Relaxed structures: Zr2GaN

In Zr2GaN, a fraction x of the Ga atoms was replaced by Al. Every composition used one cell of 12 atoms with 3 of these sites, and the atoms and the lattice relaxed.

Zr2GaN (R-3m), relaxed in PBEsol (our DFT code):
{"group": "R-3m", "cell": {"a": 3.231, "c": 20.858}, "sites": [["Ga", "3a", 0, 0, 0], ["N", "3b", 0, 0, 0.5], ["Zr", "6c", 0, 0, 0.227]]}

Zr2GaN (started in R-3m), relaxed in MS1 (VASP):
{"group": "C2/m", "cell": {"a": 5.635, "b": 3.261, "c": 7.237, "beta": 105.14}, "sites": [["Ga", "2a", 0, 0, 0], ["N", "2d", 0, 0.5, 0.5], ["Zr", "4i", 0.2279, 0, 0.6823]]}

Zr2GaN (started in R-3m), relaxed in r2SCAN+D3(BJ) (our DFT code):
{"group": "C2/m", "cell": {"a": 5.631, "b": 3.251, "c": 7.173, "beta": 105.16}, "sites": [["Ga", "2a", 0, 0, 0], ["N", "2d", 0, 0.5, 0.5], ["Zr", "4i", 0.2279, 0, 0.6835]]}

Zr2GaN (started in R-3m), relaxed in HSEsol (our DFT code):
{"group": "C2/m", "cell": {"a": 5.584, "b": 3.225, "c": 7.185, "beta": 105.04}, "sites": [["Ga", "2a", 0, 0, 0], ["N", "2d", 0, 0.5, 0.5], ["Zr", "4i", 0.2272, 0, 0.6809]]}

Zr2GaN (started in R-3m), relaxed in HSE06 (our DFT code):
{"group": "C2/m", "cell": {"a": 5.62, "b": 3.246, "c": 7.242, "beta": 105.02}, "sites": [["Ga", "2a", 0, 0, 0], ["N", "2d", 0, 0.5, 0.5], ["Zr", "4i", 0.227, 0, 0.6803]]}

Zr2GaN (started in R-3m), relaxed in WC (SIESTA):
{"group": "C2/m", "cell": {"a": 5.616, "b": 3.243, "c": 7.217, "beta": 105.04}, "sites": [["Ga", "2a", 0, 0, 0], ["N", "2d", 0, 0.5, 0.5], ["Zr", "4i", 0.2273, 0, 0.6817]]}

Zr6AlGa2N3 (C2/m), relaxed in PBEsol (our DFT code):
{"group": "C2/m", "cell": {"a": 5.582, "b": 9.668, "c": 7.288, "beta": 104.79}, "sites": [["Al", "2a", 0, 0, 0], ["Ga", "4g", 0, 0.3334, 0], ["N", "2d", 0, 0.5, 0.5], ["N", "4h", 0, 0.1663, 0.5], ["Zr", "4i", 0.2276, 0, 0.6792], ["Zr", "8j", 0.2259, 0.3327, 0.6793]]}

Zr6AlGa2N3 (C2/m), relaxed in MS1 (VASP):
{"group": "C2/m", "cell": {"a": 5.627, "b": 9.756, "c": 7.317, "beta": 104.87}, "sites": [["Al", "2a", 0, 0, 0], ["Ga", "4g", 0, 0.3291, 0], ["N", "2d", 0, 0.5, 0.5], ["N", "4h", 0, 0.1656, 0.5], ["Zr", "4i", 0.2294, 0, 0.6812], ["Zr", "8j", 0.226, 0.3328, 0.6798]]}

Zr6AlGa2N3 (C2/m), relaxed in r2SCAN+D3(BJ) (our DFT code):
{"group": "C2/m", "cell": {"a": 5.611, "b": 9.719, "c": 7.268, "beta": 104.91}, "sites": [["Al", "2a", 0, 0, 0], ["Ga", "4g", 0, 0.3333, 0], ["N", "2d", 0, 0.5, 0.5], ["N", "4h", 0, 0.1663, 0.5], ["Zr", "4i", 0.2282, 0, 0.6816], ["Zr", "8j", 0.2267, 0.3328, 0.6816]]}

Zr6AlGa2N3 (C2/m), relaxed in HSEsol (our DFT code):
{"group": "C2/m", "cell": {"a": 5.567, "b": 9.646, "c": 7.276, "beta": 104.81}, "sites": [["Al", "2a", 0, 0, 0], ["Ga", "4g", 0, 0.3335, 0], ["N", "2d", 0, 0.5, 0.5], ["N", "4h", 0, 0.1664, 0.5], ["Zr", "4i", 0.2275, 0, 0.679], ["Zr", "8j", 0.2262, 0.3328, 0.6792]]}

Zr6AlGa2N3 (C2/m), relaxed in HSE06 (our DFT code):
{"group": "C2/m", "cell": {"a": 5.603, "b": 9.709, "c": 7.324, "beta": 104.81}, "sites": [["Al", "2a", 0, 0, 0], ["Ga", "4g", 0, 0.3335, 0], ["N", "2d", 0, 0.5, 0.5], ["N", "4h", 0, 0.1664, 0.5], ["Zr", "4i", 0.2273, 0, 0.6788], ["Zr", "8j", 0.2263, 0.3329, 0.6789]]}

Zr6AlGa2N3 (C2/m), relaxed in WC (SIESTA):
{"group": "C2/m", "cell": {"a": 5.601, "b": 9.705, "c": 7.304, "beta": 104.83}, "sites": [["Al", "2a", 0, 0, 0], ["Ga", "4g", 0, 0.3333, 0], ["N", "2d", 0, 0.5, 0.5], ["N", "4h", 0, 0.1662, 0.5], ["Zr", "4i", 0.2278, 0, 0.68], ["Zr", "8j", 0.2263, 0.3328, 0.6799]]}

Zr6Al2GaN3 (C2/m), relaxed in PBEsol (our DFT code):
{"group": "C2/m", "cell": {"a": 5.569, "b": 9.647, "c": 7.375, "beta": 104.58}, "sites": [["Al", "4g", 0, 0.333, 0], ["Ga", "2a", 0, 0, 0], ["N", "2d", 0, 0.5, 0.5], ["N", "4h", 0, 0.167, 0.5], ["Zr", "4i", 0.2249, 0, 0.6777], ["Zr", "8j", 0.2264, 0.3339, 0.6774]]}

Zr6Al2GaN3 (C2/m), relaxed in HSEsol (our DFT code):
{"group": "C2/m", "cell": {"a": 5.551, "b": 9.628, "c": 7.361, "beta": 104.66}, "sites": [["Al", "4g", 0, 0.3329, 0], ["Ga", "2a", 0, 0, 0], ["N", "2d", 0, 0.5, 0.5], ["N", "4h", 0, 0.167, 0.5], ["Zr", "4i", 0.2256, 0, 0.6777], ["Zr", "8j", 0.2269, 0.3339, 0.6774]]}

Zr2AlN (C2/m), relaxed in r2SCAN (our DFT code):
{"group": "C2/m", "cell": {"a": 5.599, "b": 3.235, "c": 7.489, "beta": 104.48}, "sites": [["Al", "2a", 0, 0, 0], ["N", "2d", 0, 0.5, 0.5], ["Zr", "4i", 0.2262, 0, 0.6773]]}

Zr2AlN (C2/m), relaxed in PBEsol (our DFT code):
{"group": "C2/m", "cell": {"a": 5.558, "b": 3.21, "c": 7.454, "beta": 104.41}, "sites": [["Al", "2a", 0, 0, 0], ["N", "2d", 0, 0.5, 0.5], ["Zr", "4i", 0.2255, 0, 0.6759]]}

Zr2AlN (C2/m), relaxed in r2SCAN+D3(BJ) (our DFT code):
{"group": "C2/m", "cell": {"a": 5.575, "b": 3.221, "c": 7.454, "beta": 104.48}, "sites": [["Al", "2a", 0, 0, 0], ["N", "2d", 0, 0.5, 0.5], ["Zr", "4i", 0.2264, 0, 0.6782]]}

Zr2AlN (C2/m), relaxed in HSEsol (our DFT code):
{"group": "C2/m", "cell": {"a": 5.545, "b": 3.203, "c": 7.434, "beta": 104.43}, "sites": [["Al", "2a", 0, 0, 0], ["N", "2d", 0, 0.5, 0.5], ["Zr", "4i", 0.2256, 0, 0.676]]}
